Relaxed structures from a DFT study of Si on O's site in ZrO2 (P21/c)

They can include metastable forms and reference structures, such as a clean host or a free molecule. Learned potentials proposed many of the starting structures, and made any amorphous part.

A periodic cell (O47SiZr24, charge -1, net moment 1 μB), relaxed in HSE06:
72
Lattice="6.0144 -5.2253 -5.2696 6.0144 5.2253 -5.2696 3.4302 0 10.5104" pbc="T T T"
O 8.546 0.882 -7.089
Zr 10.345 -0.177 -6.8
Zr 7.345 -2.793 -6.374
Zr 7.371 2.402 -6.383
O 9.063 -1.719 -6.095
O 10.728 1.362 -5.358
O 6.249 -1.253 -5.17
O 11.327 -1.32 -5.159
O 6.259 3.97 -5.172
O 8.069 -3.451 -4.419
O 8.028 1.817 -4.396
Zr 9.817 -2.381 -4.181
Zr 9.809 2.824 -4.135
Zr 6.91 0.215 -3.751
Zr 12.125 0.224 -3.84
O 8.648 -0.844 -3.481
O 5.323 -3.816 -2.806
O 5.341 1.339 -2.772
O 10.469 1.308 -2.742
O 5.768 -1.291 -2.563
O 5.816 3.811 -2.575
O 10.962 -1.36 -2.543
O 12.839 0.814 -1.859
O 7.602 0.752 -1.79
O 2.493 0.901 -1.825
Zr 9.407 -0.236 -1.557
Zr 14.583 -0.223 -1.582
Zr 4.207 -0.171 -1.549
Zr 6.311 -2.675 -1.072
Zr 6.531 2.365 -1.138
Si 7.323 -4.964 -1.006
O 8.419 3.194 -0.977
O 8.209 -1.815 -0.883
O 3.051 -1.714 -0.819
O 10.116 1.218 -0.125
O 4.919 1.285 -0.144
O 10.537 -1.279 0.084
O 5.328 -1.19 0.098
O 12.411 1.73 0.763
O 7.226 1.791 0.799
O 7.059 -3.2 1.008
Zr 9.001 2.812 1.034
Zr 8.919 -2.402 1.056
Zr 0.929 0.202 1.509
Zr 6.092 0.242 1.484
Zr 11.233 0.205 1.513
O 7.87 -0.744 1.724
O 12.966 -0.857 1.794
O 2.718 -0.759 1.799
O 7.808 4.3 1.8
O 9.621 -3.88 2.454
O 4.523 1.334 2.495
O 9.663 1.36 2.478
O 5.081 -1.435 2.669
O 10.105 -1.35 2.714
O 10.141 3.888 2.709
O 6.8 0.86 3.43
Zr 3.652 -0.238 3.717
Zr 8.544 -0.201 3.687
Zr 5.665 -2.911 4.102
Zr 5.655 2.435 4.146
O 7.382 -1.757 4.37
O 7.378 3.489 4.431
O 9.209 -3.944 5.085
O 4.132 1.288 5.125
O 9.211 1.269 5.097
O 4.598 -1.272 5.352
O 6.404 1.756 6.064
Zr 8.098 -2.378 6.306
Zr 8.123 2.835 6.334
Zr 5.2 0.24 6.764
O 6.904 -0.86 7.044

A periodic cell (O47SiZr24, charge -2), relaxed in HSE06:
72
Lattice="6.0144 -5.2253 -5.2696 6.0144 5.2253 -5.2696 3.4302 0 10.5104" pbc="T T T"
O 8.535 0.909 -7.081
Zr 10.336 -0.166 -6.813
Zr 7.374 2.429 -6.365
Zr 7.316 -2.783 -6.348
O 9.019 -1.695 -6.081
O 10.71 1.396 -5.337
O 6.223 3.981 -5.188
O 11.261 -1.276 -5.121
O 6.216 -1.228 -5.149
O 8.03 -3.444 -4.41
O 8.016 1.841 -4.388
Zr 9.778 -2.367 -4.169
Zr 9.805 2.859 -4.125
Zr 12.105 0.261 -3.822
Zr 6.88 0.248 -3.719
O 8.608 -0.831 -3.447
O 5.275 -3.793 -2.809
O 5.31 1.329 -2.783
O 10.457 1.33 -2.728
O 5.67 3.762 -2.67
O 5.764 -1.288 -2.526
O 10.927 -1.337 -2.524
O 7.591 0.82 -1.78
O 12.803 0.832 -1.824
O 2.483 0.926 -1.806
Zr 14.545 -0.206 -1.566
Zr 9.365 -0.206 -1.539
Zr 4.234 -0.115 -1.53
Si 7.173 -5.05 -1.07
Zr 6.61 2.558 -1.116
Zr 6.32 -2.691 -1.031
O 8.642 3.065 -0.991
O 8.182 -1.791 -0.849
O 3.046 -1.682 -0.81
O 10.132 1.191 -0.083
O 4.919 1.348 -0.129
O 10.502 -1.286 0.103
O 5.32 -1.147 0.115
O 12.379 1.777 0.785
O 7.216 1.892 0.819
O 7.017 -3.149 1.08
Zr 8.89 -2.379 1.086
Zr 9.029 2.824 1.065
Zr 0.875 0.193 1.535
Zr 11.216 0.214 1.527
Zr 6.064 0.305 1.484
O 7.852 -0.684 1.717
O 12.903 -0.848 1.769
O 2.679 -0.749 1.792
O 7.819 4.36 1.792
O 9.601 -3.855 2.484
O 4.479 1.352 2.513
O 9.645 1.387 2.502
O 5.049 -1.383 2.683
O 10.065 -1.328 2.734
O 10.131 3.908 2.726
O 6.776 0.895 3.431
Zr 3.541 -0.253 3.743
Zr 8.511 -0.176 3.697
Zr 5.621 -2.873 4.118
Zr 5.583 2.441 4.153
O 7.356 -1.735 4.368
O 7.329 3.493 4.408
O 9.167 -3.929 5.1
O 9.193 1.289 5.101
O 4.062 1.289 5.15
O 4.613 -1.238 5.389
O 6.348 1.761 6.057
Zr 8.071 -2.351 6.328
Zr 8.077 2.817 6.304
Zr 5.176 0.256 6.791
O 6.901 -0.822 7.06

A periodic cell (O47SiZr24, charge -3, net moment 1 μB), relaxed in HSE06:
72
Lattice="6.0144 -5.2253 -5.2696 6.0144 5.2253 -5.2696 3.4302 0 10.5104" pbc="T T T"
O 8.548 0.916 -7.119
Zr 10.242 -0.24 -6.788
Zr 7.341 -2.826 -6.418
Zr 7.342 2.403 -6.396
O 9.069 -1.726 -6.056
O 10.736 1.228 -5.332
O 11.411 -1.296 -5.165
O 6.228 3.985 -5.171
O 6.253 -1.304 -5.094
O 8.271 -3.727 -4.749
O 8.057 1.769 -4.513
Zr 9.819 -2.498 -4.148
Zr 9.778 2.789 -4.127
Zr 6.904 0.255 -3.757
Zr 12 0.16 -3.748
Zr 7.007 -4.866 -3.603
O 8.657 -0.8 -3.538
O 5.339 1.395 -2.809
O 5.27 -3.856 -2.719
O 10.469 1.292 -2.728
O 11.044 -1.351 -2.555
O 5.718 -1.242 -2.502
O 5.818 3.919 -2.52
O 2.554 0.982 -1.978
O 7.726 1.027 -1.973
Si 8.431 -3.271 -1.919
O 12.841 0.842 -1.837
Zr 9.293 -0.343 -1.57
Zr 14.581 -0.196 -1.555
Zr 4.183 -0.157 -1.527
Zr 6.503 2.422 -1.158
Zr 11.65 2.286 -1.102
Zr 6.216 -2.727 -1.038
O 2.997 -1.678 -0.802
O 8.218 3.555 -0.773
O 7.735 -1.057 -0.415
O 4.998 1.289 -0.234
O 10.075 1.194 -0.135
O 10.494 -1.348 0.076
O 5.188 -1.228 0.169
O 7.324 1.71 0.73
Zr 8.817 -2.525 0.761
O 12.411 1.657 0.787
O 7.015 -3.437 0.863
Zr 8.985 2.844 1.085
Zr 6.312 0.096 1.407
Zr 11.161 0.162 1.511
O 12.913 -0.916 1.802
O 7.797 4.361 1.793
O 2.577 -0.959 1.948
O 7.877 -1.071 1.995
O 9.619 -3.857 2.449
O 4.801 1.208 2.356
O 9.651 1.36 2.476
O 5.054 -1.457 2.723
O 10.109 3.908 2.724
O 10.251 -1.248 2.843
O 6.956 0.867 3.378
Zr 3.559 -0.375 3.697
Zr 8.578 -0.293 3.756
Zr 5.656 2.34 4.061
O 7.356 3.498 4.391
O 7.329 -1.746 4.519
O 9.221 -3.912 5.138
O 4.212 1.116 5.14
O 9.233 1.257 5.109
O 4.583 -1.377 5.394
O 6.457 1.702 5.966
Zr 8.121 2.874 6.303
Zr 8.078 -2.396 6.37
Zr 5.216 0.235 6.752
O 6.865 -0.918 7.091

A periodic cell (O47SiZr24, charge -4), relaxed in HSE06:
72
Lattice="6.0144 -5.2253 -5.2696 6.0144 5.2253 -5.2696 3.4302 0 10.5104" pbc="T T T"
O 8.554 0.921 -7.111
Zr 10.279 -0.23 -6.787
Zr 7.344 -2.827 -6.42
Zr 7.337 2.399 -6.39
O 9.081 -1.726 -6.062
O 10.686 1.225 -5.303
O 11.41 -1.324 -5.168
O 6.215 3.972 -5.188
O 6.25 -1.307 -5.092
O 8.262 -3.709 -4.751
O 8.042 1.768 -4.503
Zr 9.814 -2.503 -4.155
Zr 9.78 2.784 -4.127
Zr 6.897 0.246 -3.752
Zr 12.007 0.164 -3.775
Zr 7.026 -4.833 -3.522
O 8.649 -0.822 -3.528
O 5.331 1.381 -2.813
O 5.219 -3.845 -2.742
O 10.461 1.293 -2.717
O 11.058 -1.343 -2.57
O 5.719 -1.252 -2.504
O 5.816 3.89 -2.535
O 2.559 0.974 -1.976
O 7.719 1.015 -1.973
Si 8.437 -3.29 -1.902
O 12.835 0.832 -1.832
Zr 9.314 -0.348 -1.571
Zr 14.586 -0.192 -1.554
Zr 4.188 -0.176 -1.531
Zr 6.498 2.408 -1.16
Zr 11.646 2.278 -1.105
Zr 6.233 -2.771 -1.024
O 2.987 -1.678 -0.799
O 8.228 3.503 -0.772
O 7.738 -1.071 -0.448
O 4.994 1.273 -0.238
O 10.072 1.198 -0.124
O 10.529 -1.325 0.092
O 5.18 -1.232 0.169
Zr 8.804 -2.53 0.688
O 7.317 1.701 0.739
O 12.401 1.664 0.784
O 6.983 -3.4 0.911
Zr 8.985 2.836 1.085
Zr 6.302 0.089 1.413
Zr 11.167 0.162 1.525
O 12.921 -0.911 1.797
O 7.811 4.376 1.771
O 2.573 -0.969 1.963
O 7.904 -1.038 1.968
O 9.628 -3.858 2.446
O 4.806 1.222 2.351
O 9.649 1.364 2.485
O 5.058 -1.456 2.722
O 10.111 3.906 2.72
O 10.268 -1.23 2.87
O 6.943 0.858 3.389
Zr 3.543 -0.389 3.697
Zr 8.574 -0.297 3.751
Zr 5.637 2.351 4.056
O 7.351 3.495 4.377
O 7.327 -1.753 4.502
O 9.211 -3.905 5.125
O 4.197 1.117 5.13
O 9.227 1.247 5.111
O 4.581 -1.374 5.395
O 6.447 1.706 5.965
Zr 8.122 2.876 6.295
Zr 8.081 -2.4 6.366
Zr 5.211 0.24 6.751
O 6.859 -0.92 7.084

A periodic cell (O47SiZr24, charge +6), relaxed in DD-RSH-CAM:
72
Lattice="6.0144 -5.2253 -5.2696 6.0144 5.2253 -5.2696 3.4302 0 10.5104" pbc="T T T"
O 8.556 0.88 -7.084
Zr 10.206 -0.289 -6.777
Zr 7.369 2.408 -6.412
O 9.08 -1.835 -5.959
O 11.471 -1.272 -5.189
O 6.275 -1.213 -5.191
O 10.76 1.216 -5.202
O 6.17 3.943 -5.18
O 8.023 1.842 -4.411
Zr 10.108 -2.458 -4.237
Zr 9.706 2.877 -4.078
O 7.991 -3.308 -3.869
Zr 6.807 0.399 -3.842
Zr 12.089 0.164 -3.675
O 8.578 -0.899 -3.478
Si 7.677 -2.083 -2.878
O 5.332 1.289 -2.751
O 6.133 -1.554 -2.677
O 10.488 1.321 -2.675
O 10.933 -1.336 -2.569
O 5.81 3.823 -2.556
O 5.611 -4.034 -2.471
O 12.899 0.941 -1.909
O 7.691 0.823 -1.843
O 2.475 0.881 -1.684
Zr 14.545 -0.242 -1.553
Zr 4.122 -0.127 -1.482
Zr 9.488 -0.072 -1.528
O 8.146 -2.243 -1.345
Zr 6.59 2.391 -1.125
Zr 6.13 -2.854 -0.781
O 8.248 3.581 -0.796
O 3.046 -1.704 -0.708
O 4.977 1.286 -0.109
O 10.148 1.274 -0.107
O 5.326 -1.261 0.123
O 10.341 -1.302 0.054
O 7.278 -3.634 0.642
O 7.299 1.716 0.751
O 12.494 1.651 0.765
Zr 9.011 -2.518 1.117
Zr 8.983 2.835 1.11
Zr 0.772 0.023 1.499
Zr 6.16 0.221 1.529
Zr 11.212 0.2 1.525
O 7.782 -0.988 1.73
O 12.889 -0.942 1.896
O 7.767 4.28 1.889
O 2.568 -0.73 1.98
O 9.684 -3.891 2.496
O 4.556 1.319 2.516
O 9.676 1.321 2.477
O 10.101 -1.373 2.707
O 10.118 3.881 2.74
O 4.956 -1.38 2.761
O 6.856 0.885 3.384
Zr 8.557 -0.189 3.676
Zr 3.606 -0.292 3.797
Zr 10.728 -2.731 4.11
Zr 5.687 -2.86 4.172
Zr 5.63 2.381 4.156
O 7.376 -1.706 4.485
O 7.249 3.558 4.51
O 4.071 1.215 5.148
O 9.195 1.313 5.077
O 9.319 -3.933 5.186
O 4.601 -1.3 5.402
O 6.354 1.687 6.055
Zr 8.082 -2.401 6.249
Zr 8.017 2.811 6.334
Zr 5.225 0.168 6.811
O 7.022 -0.899 7.188

A periodic cell (O47SiZr24, charge +4), relaxed in DD-RSH-CAM:
72
Lattice="6.0144 -5.2253 -5.2696 6.0144 5.2253 -5.2696 3.4302 0 10.5104" pbc="T T T"
O 8.529 0.891 -7.137
Zr 10.211 -0.226 -6.851
Zr 7.343 2.374 -6.366
O 9.052 -1.759 -6.06
O 10.828 1.279 -5.354
O 11.464 -1.204 -5.254
O 6.25 -1.29 -5.139
O 6.191 3.913 -5.147
O 8.021 1.778 -4.422
Zr 9.991 -2.218 -4.305
Zr 9.729 2.819 -4.136
O 8.08 -3.314 -3.931
Zr 12.133 0.239 -3.75
Zr 6.925 0.185 -3.738
O 8.767 -0.729 -3.563
O 5.434 -3.934 -2.669
O 5.36 1.328 -2.73
O 10.537 1.346 -2.734
O 11.055 -1.307 -2.59
O 5.813 3.872 -2.554
O 5.747 -1.349 -2.508
Si 8.526 -3.414 -2.336
O 12.915 0.942 -1.927
O 7.669 0.775 -1.791
O 2.478 0.901 -1.749
Zr 9.473 -0.149 -1.643
Zr 4.175 -0.179 -1.526
Zr 14.549 -0.247 -1.547
O 8.309 -2.106 -1.359
Zr 6.503 2.336 -1.123
Zr 6.182 -2.768 -1.023
O 8.209 3.444 -0.797
O 3.03 -1.723 -0.747
O 10.137 1.231 -0.136
O 4.91 1.291 -0.063
O 5.337 -1.277 0.113
O 10.39 -1.333 0.052
O 7.249 -3.492 0.632
O 12.484 1.646 0.752
O 7.236 1.711 0.779
Zr 8.992 -2.517 1.101
Zr 8.952 2.783 1.13
Zr 0.814 0.051 1.519
Zr 6.138 0.168 1.494
Zr 11.199 0.202 1.492
O 7.775 -0.928 1.683
O 12.893 -0.936 1.828
O 7.807 4.338 1.82
O 2.589 -0.857 1.919
O 9.643 -3.875 2.508
O 9.627 1.306 2.484
O 10.046 -1.362 2.735
O 4.158 1.537 2.662
O 4.958 -1.347 2.756
O 10.083 3.862 2.771
O 6.698 0.862 3.353
Zr 8.51 -0.202 3.714
Zr 3.491 -0.441 3.851
Zr 10.718 -2.766 4.106
Zr 5.696 -2.88 4.182
Zr 5.637 2.418 4.213
O 7.363 -1.702 4.482
O 7.306 3.505 4.474
O 9.183 1.231 5.106
O 9.346 -3.983 5.162
O 4.046 1.169 5.185
O 4.547 -1.361 5.434
O 6.357 1.698 6.054
Zr 8.106 -2.384 6.355
Zr 8.073 2.773 6.357
Zr 5.188 0.172 6.824
O 6.884 -0.907 7.125

A periodic cell (O47SiZr24, charge +3, net moment 1 μB), relaxed in DD-RSH-CAM:
72
Lattice="6.0144 -5.2253 -5.2696 6.0144 5.2253 -5.2696 3.4302 0 10.5104" pbc="T T T"
O 8.524 0.947 -7.142
Zr 10.14 -0.122 -6.823
Zr 7.37 -2.788 -6.413
Zr 7.318 2.424 -6.363
O 9.14 -1.691 -6.055
O 10.798 1.335 -5.359
O 6.26 -1.264 -5.157
O 11.587 -1.226 -5.234
O 6.203 3.962 -5.13
O 8.154 -3.466 -4.462
O 8.069 1.759 -4.464
Zr 9.833 -2.362 -4.188
Zr 9.791 2.831 -4.166
Zr 6.93 0.207 -3.774
Zr 12.077 0.315 -3.702
O 8.665 -0.861 -3.475
O 5.551 -3.861 -2.753
O 5.37 1.414 -2.786
O 10.493 1.363 -2.721
O 10.97 -1.337 -2.58
O 5.766 -1.305 -2.52
O 6.073 4.063 -2.315
O 7.692 0.827 -1.851
O 2.531 0.937 -1.88
O 12.845 0.897 -1.849
Zr 4.175 -0.25 -1.558
Zr 9.425 -0.239 -1.562
Zr 14.551 -0.189 -1.586
Zr 6.451 2.166 -1.125
Si 6.934 4.835 -1.063
Zr 6.419 -2.76 -1.028
O 8.242 -1.839 -0.898
O 2.989 -1.67 -0.756
O 8.082 3.664 -0.812
O 4.931 1.24 -0.139
O 10.086 1.281 -0.128
O 5.37 -1.281 0.085
O 10.544 -1.258 0.069
O 7.29 1.699 0.724
O 12.454 1.694 0.762
O 7.179 -3.339 0.878
Zr 8.977 -2.391 1.062
Zr 8.98 2.831 1.132
Zr 0.951 0.236 1.36
Zr 6.126 0.196 1.503
Zr 11.204 0.234 1.471
O 13.028 -0.872 1.829
O 7.838 -0.844 1.781
O 7.784 4.373 1.791
O 2.664 -0.8 1.869
O 9.658 -3.861 2.447
O 4.51 1.342 2.481
O 9.662 1.37 2.474
O 5.023 -1.354 2.717
O 10.139 -1.318 2.722
O 10.087 3.901 2.729
O 6.817 0.89 3.376
Zr 3.643 -0.189 3.651
Zr 8.535 -0.214 3.699
Zr 5.643 2.42 4.102
Zr 5.663 -2.846 4.179
O 7.348 3.5 4.406
O 7.358 -1.701 4.468
O 9.271 -3.927 5.061
O 4.077 1.268 5.089
O 9.206 1.271 5.093
O 4.473 -1.288 5.336
O 6.375 1.72 5.988
Zr 8.129 -2.368 6.335
Zr 8.033 2.788 6.256
Zr 5.188 0.223 6.766
O 6.875 -0.908 7.084

A periodic cell (O47SiZr24, charge +2), relaxed in DD-RSH-CAM:
72
Lattice="6.0144 -5.2253 -5.2696 6.0144 5.2253 -5.2696 3.4302 0 10.5104" pbc="T T T"
O 8.563 0.933 -7.134
Zr 10.21 -0.169 -6.746
Zr 7.354 -2.796 -6.416
Zr 7.345 2.401 -6.369
O 9.045 -1.677 -6.049
O 10.752 1.354 -5.356
O 11.329 -1.352 -5.115
O 6.243 -1.263 -5.138
O 6.203 3.944 -5.139
O 8.135 -3.494 -4.501
O 8.063 1.755 -4.467
Zr 9.794 -2.352 -4.154
Zr 9.808 2.811 -4.157
Zr 12.071 0.243 -3.811
Zr 6.915 0.233 -3.748
O 8.621 -0.858 -3.434
O 5.366 1.455 -2.772
O 5.576 -3.862 -2.744
O 10.494 1.336 -2.74
O 5.762 -1.292 -2.51
O 10.935 -1.338 -2.524
O 6.095 4.092 -2.272
O 2.526 0.931 -1.892
O 12.844 0.874 -1.899
O 7.684 0.894 -1.839
Zr 14.541 -0.195 -1.602
Zr 4.178 -0.244 -1.549
Zr 9.412 -0.213 -1.543
Si 7.088 5.031 -1.208
Zr 6.429 2.248 -1.08
Zr 6.413 -2.756 -1.017
O 8.231 -1.804 -0.873
O 2.995 -1.672 -0.773
O 8.09 3.739 -0.795
O 4.938 1.214 -0.141
O 10.1 1.289 -0.132
O 5.372 -1.283 0.088
O 10.546 -1.256 0.099
O 7.302 1.72 0.728
O 12.472 1.67 0.743
O 7.174 -3.339 0.874
Zr 8.968 -2.387 1.065
Zr 9.012 2.836 1.118
Zr 0.978 0.221 1.345
Zr 6.129 0.206 1.487
Zr 11.245 0.223 1.502
O 2.697 -0.824 1.825
O 7.839 -0.831 1.778
O 7.778 4.339 1.783
O 13.054 -0.893 1.863
O 9.652 -3.873 2.431
O 4.521 1.339 2.472
O 9.687 1.365 2.473
O 5.054 -1.378 2.698
O 10.119 -1.323 2.73
O 10.091 3.894 2.717
O 6.816 0.894 3.374
Zr 3.678 -0.199 3.629
Zr 8.53 -0.217 3.704
Zr 5.685 -2.881 4.143
Zr 5.633 2.428 4.106
O 7.335 3.511 4.412
O 7.366 -1.718 4.454
O 9.244 -3.938 5.056
O 4.078 1.268 5.079
O 9.204 1.264 5.089
O 4.501 -1.29 5.328
O 6.379 1.717 5.985
Zr 8.137 -2.38 6.339
Zr 8.037 2.794 6.252
Zr 5.196 0.221 6.758
O 6.885 -0.91 7.071

A periodic cell (O47SiZr24, charge +1, net moment 1 μB), relaxed in DD-RSH-CAM:
72
Lattice="6.0144 -5.2253 -5.2696 6.0144 5.2253 -5.2696 3.4302 0 10.5104" pbc="T T T"
O 8.562 0.921 -7.122
Zr 10.255 -0.162 -6.745
Zr 7.358 -2.793 -6.408
Zr 7.349 2.399 -6.371
O 9.05 -1.681 -6.062
O 10.757 1.356 -5.357
O 6.238 -1.259 -5.145
O 11.313 -1.343 -5.11
O 6.209 3.947 -5.127
O 8.112 -3.469 -4.48
O 8.057 1.769 -4.449
Zr 9.798 -2.351 -4.154
Zr 9.812 2.828 -4.145
Zr 6.916 0.227 -3.75
Zr 12.094 0.242 -3.834
O 8.625 -0.852 -3.447
O 5.461 -3.833 -2.78
O 5.361 1.445 -2.776
O 10.483 1.326 -2.747
O 5.764 -1.292 -2.517
O 10.94 -1.333 -2.52
O 6.109 4.085 -2.258
O 2.521 0.926 -1.88
O 12.847 0.872 -1.902
O 7.653 0.841 -1.825
Zr 9.413 -0.214 -1.551
Zr 14.552 -0.19 -1.598
Zr 4.182 -0.246 -1.542
Zr 6.431 2.249 -1.085
Si 7.197 5.02 -1.149
Zr 6.404 -2.779 -1.046
O 8.24 -1.832 -0.893
O 3 -1.682 -0.777
O 8.093 3.552 -0.844
O 4.916 1.212 -0.134
O 10.091 1.29 -0.143
O 5.364 -1.279 0.079
O 10.546 -1.241 0.099
O 12.448 1.683 0.738
O 7.276 1.706 0.753
O 7.148 -3.298 0.889
Zr 8.96 -2.389 1.056
Zr 8.993 2.828 1.091
Zr 0.961 0.235 1.385
Zr 6.109 0.192 1.492
Zr 11.25 0.227 1.508
O 2.711 -0.783 1.817
O 7.848 -0.817 1.766
O 7.785 4.328 1.779
O 13.059 -0.888 1.861
O 9.646 -3.876 2.43
O 4.546 1.365 2.471
O 9.687 1.361 2.466
O 5.056 -1.408 2.686
O 10.119 -1.331 2.727
O 10.093 3.893 2.725
O 6.817 0.886 3.388
Zr 8.531 -0.217 3.697
Zr 3.673 -0.142 3.659
Zr 5.668 -2.88 4.119
Zr 5.652 2.441 4.107
O 7.359 -1.72 4.432
O 7.35 3.516 4.415
O 9.236 -3.933 5.052
O 4.117 1.31 5.098
O 9.21 1.265 5.085
O 4.501 -1.267 5.344
O 6.402 1.724 5.996
Zr 8.12 -2.379 6.329
Zr 8.057 2.803 6.264
Zr 5.197 0.227 6.757
O 6.883 -0.903 7.072

A periodic cell (O47SiZr24), relaxed in DD-RSH-CAM:
72
Lattice="6.0144 -5.2253 -5.2696 6.0144 5.2253 -5.2696 3.4302 0 10.5104" pbc="T T T"
O 8.574 0.911 -7.122
Zr 10.349 -0.188 -6.828
Zr 7.371 -2.809 -6.381
Zr 7.376 2.385 -6.376
Si 13.32 0 -6.286
O 9.063 -1.703 -6.061
O 10.776 1.346 -5.354
O 11.352 -1.329 -5.16
O 6.25 3.961 -5.17
O 6.24 -1.264 -5.145
O 8.096 -3.488 -4.435
O 8.066 1.762 -4.438
Zr 9.804 -2.352 -4.183
Zr 9.817 2.829 -4.15
Zr 6.921 0.203 -3.752
Zr 12.116 0.261 -3.797
O 8.63 -0.876 -3.426
O 5.357 -3.866 -2.836
O 5.336 1.265 -2.787
O 10.481 1.333 -2.738
O 5.762 3.731 -2.591
O 5.789 -1.367 -2.513
O 10.949 -1.333 -2.53
O 12.844 0.837 -1.852
O 2.526 0.907 -1.865
O 7.665 0.866 -1.832
Zr 4.219 -0.26 -1.559
Zr 14.587 -0.207 -1.58
Zr 9.405 -0.219 -1.543
Zr 6.396 2.283 -1.159
Zr 6.41 -2.813 -1.003
O 8.03 3.659 -0.906
O 8.222 -1.815 -0.842
O 3.024 -1.701 -0.774
O 4.918 1.232 -0.15
O 10.066 1.31 -0.158
O 5.375 -1.258 0.068
O 10.534 -1.231 0.095
O 12.411 1.715 0.729
O 7.271 1.753 0.724
O 7.054 -3.167 1.057
Zr 8.937 -2.384 1.08
Zr 8.995 2.828 1.085
Zr 0.931 0.179 1.476
Zr 6.135 0.227 1.468
Zr 11.247 0.228 1.514
O 7.884 -0.748 1.749
O 12.938 -0.885 1.804
O 2.705 -0.793 1.844
O 7.793 4.321 1.802
O 9.65 -3.888 2.431
O 4.55 1.362 2.467
O 9.672 1.375 2.473
O 5.064 -1.388 2.678
O 10.095 -1.348 2.74
O 10.114 3.883 2.706
O 6.817 0.899 3.385
Zr 8.538 -0.206 3.702
Zr 3.716 -0.127 3.668
Zr 5.676 -2.883 4.104
Zr 5.684 2.464 4.136
O 7.361 -1.716 4.408
O 7.379 3.515 4.442
O 9.231 -3.936 5.058
O 4.174 1.325 5.106
O 9.231 1.264 5.091
O 4.485 -1.255 5.323
O 6.431 1.723 6.026
Zr 8.12 -2.399 6.323
Zr 8.114 2.82 6.322
Zr 5.223 0.243 6.763
O 6.888 -0.921 7.073

A periodic cell (O47SiZr24, charge -1, net moment 1 μB), relaxed in DD-RSH-CAM:
72
Lattice="6.0144 -5.2253 -5.2696 6.0144 5.2253 -5.2696 3.4302 0 10.5104" pbc="T T T"
O 8.562 0.91 -7.117
Zr 10.335 -0.177 -6.799
Zr 7.348 -2.795 -6.375
Zr 7.378 2.4 -6.387
O 9.044 -1.693 -6.066
O 10.737 1.38 -5.375
O 6.233 -1.259 -5.153
O 6.243 3.965 -5.157
O 11.311 -1.311 -5.148
O 8.091 -3.485 -4.446
O 8.049 1.787 -4.427
Zr 9.812 -2.378 -4.181
Zr 9.809 2.826 -4.136
Zr 6.914 0.218 -3.754
Zr 12.132 0.226 -3.843
O 8.628 -0.878 -3.452
O 5.342 -3.817 -2.821
O 5.355 1.334 -2.788
O 10.484 1.297 -2.755
O 5.793 3.808 -2.563
O 10.942 -1.371 -2.528
O 5.752 -1.284 -2.548
O 12.857 0.836 -1.885
O 2.513 0.931 -1.856
O 7.623 0.784 -1.826
Zr 9.406 -0.238 -1.558
Zr 14.58 -0.225 -1.58
Zr 4.2 -0.172 -1.547
Zr 6.306 -2.659 -1.067
Zr 6.534 2.358 -1.143
Si 7.332 -4.941 -1.011
O 8.401 3.214 -0.947
O 8.189 -1.773 -0.849
O 3.032 -1.686 -0.796
O 4.934 1.289 -0.159
O 10.134 1.221 -0.141
O 10.525 -1.281 0.096
O 5.317 -1.19 0.108
O 12.429 1.701 0.735
O 7.238 1.759 0.775
O 7.069 -3.213 0.986
Zr 8.994 2.81 1.033
Zr 8.915 -2.391 1.059
Zr 0.936 0.197 1.502
Zr 6.094 0.241 1.488
Zr 11.237 0.209 1.511
O 12.946 -0.883 1.822
O 2.701 -0.789 1.823
O 7.853 -0.768 1.758
O 7.792 4.276 1.82
O 9.635 -3.882 2.437
O 4.533 1.322 2.484
O 9.678 1.357 2.463
O 5.073 -1.445 2.677
O 10.092 -1.345 2.733
O 10.124 3.893 2.723
O 6.82 0.89 3.406
Zr 3.67 -0.249 3.719
Zr 8.537 -0.203 3.692
Zr 5.673 -2.915 4.097
Zr 5.663 2.429 4.146
O 7.367 -1.734 4.399
O 7.359 3.519 4.458
O 9.227 -3.94 5.069
O 4.154 1.287 5.111
O 9.228 1.272 5.081
O 4.58 -1.271 5.364
O 6.424 1.73 6.039
Zr 8.09 -2.378 6.312
Zr 8.117 2.838 6.338
Zr 5.206 0.244 6.761
O 6.886 -0.884 7.071

A periodic cell (O47SiZr24, charge -2), relaxed in DD-RSH-CAM:
72
Lattice="6.0144 -5.2253 -5.2696 6.0144 5.2253 -5.2696 3.4302 0 10.5104" pbc="T T T"
O 8.549 0.935 -7.108
Zr 10.326 -0.163 -6.814
Zr 7.322 -2.785 -6.35
Zr 7.38 2.428 -6.368
O 9.005 -1.673 -6.053
O 10.721 1.415 -5.353
O 6.208 3.976 -5.175
O 11.249 -1.265 -5.113
O 6.202 -1.233 -5.134
O 8.051 -3.473 -4.438
O 8.033 1.814 -4.417
Zr 9.773 -2.362 -4.169
Zr 9.804 2.86 -4.128
Zr 12.115 0.268 -3.826
Zr 6.884 0.251 -3.723
O 8.59 -0.861 -3.421
O 5.292 -3.799 -2.826
O 5.316 1.315 -2.802
O 10.471 1.322 -2.74
O 5.649 3.755 -2.655
O 5.749 -1.283 -2.514
O 10.907 -1.345 -2.511
O 12.821 0.852 -1.85
O 7.608 0.848 -1.812
O 2.502 0.955 -1.836
Zr 14.544 -0.209 -1.563
Zr 9.365 -0.208 -1.541
Zr 4.227 -0.12 -1.529
Si 7.183 -5.026 -1.087
Zr 6.612 2.546 -1.117
Zr 6.315 -2.667 -1.024
O 8.624 3.081 -0.957
O 8.166 -1.752 -0.819
O 3.026 -1.656 -0.787
O 10.15 1.193 -0.099
O 4.935 1.355 -0.145
O 10.492 -1.289 0.115
O 5.305 -1.143 0.128
O 12.399 1.747 0.757
O 7.223 1.864 0.802
O 7.025 -3.155 1.062
Zr 8.888 -2.366 1.091
Zr 9.023 2.822 1.069
Zr 0.885 0.19 1.526
Zr 11.221 0.219 1.524
Zr 6.065 0.306 1.488
O 12.882 -0.874 1.797
O 2.667 -0.776 1.815
O 7.836 -0.705 1.75
O 7.803 4.336 1.811
O 9.614 -3.858 2.467
O 4.49 1.344 2.5
O 9.661 1.383 2.488
O 5.038 -1.393 2.696
O 10.114 3.913 2.739
O 10.051 -1.325 2.75
O 6.792 0.923 3.409
Zr 3.555 -0.264 3.747
Zr 8.504 -0.177 3.702
Zr 5.632 -2.879 4.115
Zr 5.589 2.435 4.153
O 7.342 -1.713 4.395
O 7.31 3.522 4.435
O 9.184 -3.925 5.081
O 4.081 1.288 5.136
O 9.207 1.292 5.086
O 4.597 -1.239 5.402
O 6.368 1.734 6.031
Zr 8.065 -2.351 6.334
Zr 8.072 2.82 6.308
Zr 5.181 0.258 6.787
O 6.882 -0.849 7.086
